Relaxed structures: Ba2LaRuO6

In Ba2LaRuO6, one Ba atom in 6 was replaced by Na or Sc. All runs used one cell of 30 atoms, in which the atoms and the lattice relaxed.

Na substituting for Ba in Ba2LaRuO6 (P-1), 1 in 6, spin-polarized, not the ground state, relaxed in r2SCAN:
30
Lattice="-3.0406 1.7528 4.9363 5.9745 -3.5607 4.9198 8.9076 5.1856 -0.037" pbc="T T T"
La 0.121 0.092 0.048
Na 3.4 1.989 1.299
O 7.455 4.069 1.364
O 5.968 1.763 1.461
Ru 5.945 3.47 2.439
O 2.971 -0.12 3.389
O 5.932 5.168 3.417
O 10.402 2.769 3.55
O 4.418 2.855 3.495
Ba 5.836 -0.007 3.594
Ba 8.87 5.074 3.686
O 13.134 2.619 3.76
O 7.161 2.707 3.765
O 0.967 2.828 3.905
La 2.848 1.728 4.843
La 8.873 1.565 4.922
O 4.728 0.692 5.962
O 10.707 0.65 6.038
O 7.601 5.741 6.047
Ba 11.879 3.378 6.127
Ba 5.876 3.486 6.11
O 7.441 0.327 6.334
O 1.453 0.484 6.302
O 8.866 3.366 6.452
O 5.753 -1.817 6.571
Ru 5.88 -0.06 7.376
Ru 8.857 5.105 7.373
O 5.948 1.709 8.169
O 4.268 -0.479 8.341
Ba 8.894 1.663 8.614

Sc substituting for Ba in Ba2LaRuO6 (P-1), 1 in 6, spin-polarized, not the ground state, relaxed in r2SCAN:
30
Lattice="-2.9113 1.6654 4.8733 5.9334 -3.4227 4.9993 8.9425 5.3146 0.0812" pbc="T T T"
O 6.299 1.954 1.342
Sc 2.868 1.832 1.514
O 7.509 4.402 1.694
Ru 5.943 3.537 2.461
O 2.872 0.258 3.028
O 4.23 2.617 3.032
Ba 5.95 0.057 3.546
O 5.683 5.1 3.63
Ba 0.077 0.034 3.706
O 10.399 3.064 3.693
O 4.198 -2.192 3.878
O 7.01 2.699 3.889
O 0.869 2.977 4.549
La 3.022 1.74 4.927
La 5.947 -3.334 5.007
La 8.876 1.759 5.019
O 4.975 0.614 5.935
O 7.704 5.806 6.027
O 10.8 0.959 6.086
O 1.579 0.475 6.208
Ba 6.035 3.656 6.244
Ba 11.819 3.48 6.314
O 9.014 3.51 6.629
O 6.654 -1.784 6.67
O 7.887 0.367 6.681
Ru 0.029 -0.018 7.322
Ru 6.053 -0.009 7.514
O 4.399 -0.735 8.227
O 5.843 1.783 8.236
Ba 8.951 1.725 8.718

Sc substituting for Ba in Ba2LaRuO6 (P-1), 1 in 6, spin-polarized, not the ground state, relaxed in PBEsol:
30
Lattice="-2.8817 1.6479 4.8332 5.8809 -3.3925 4.9648 8.8726 5.2874 0.0832" pbc="T T T"
O 6.241 1.923 1.337
Sc 2.859 1.817 1.513
O 7.461 4.384 1.678
Ru 5.894 3.518 2.449
O 2.844 0.274 3.007
O 4.184 2.602 3.013
Ba 5.897 0.065 3.491
O 5.646 5.097 3.603
Ba 0.083 0.018 3.681
O 10.293 3.038 3.67
O 4.162 -2.164 3.867
O 6.951 2.685 3.879
O 0.872 2.954 4.453
La 3.014 1.721 4.885
La 5.885 -3.301 4.978
La 8.797 1.763 4.989
O 4.987 0.584 5.886
O 10.698 0.953 6.031
O 7.647 5.786 5.971
O 1.584 0.488 6.161
Ba 5.997 3.669 6.206
Ba 11.697 3.445 6.276
O 8.944 3.481 6.577
O 6.598 -1.761 6.652
O 7.822 0.371 6.661
Ru 0.031 -0.018 7.27
Ru 6.006 -0.006 7.461
O 4.363 -0.723 8.152
O 5.794 1.772 8.16
Ba 8.895 1.723 8.658
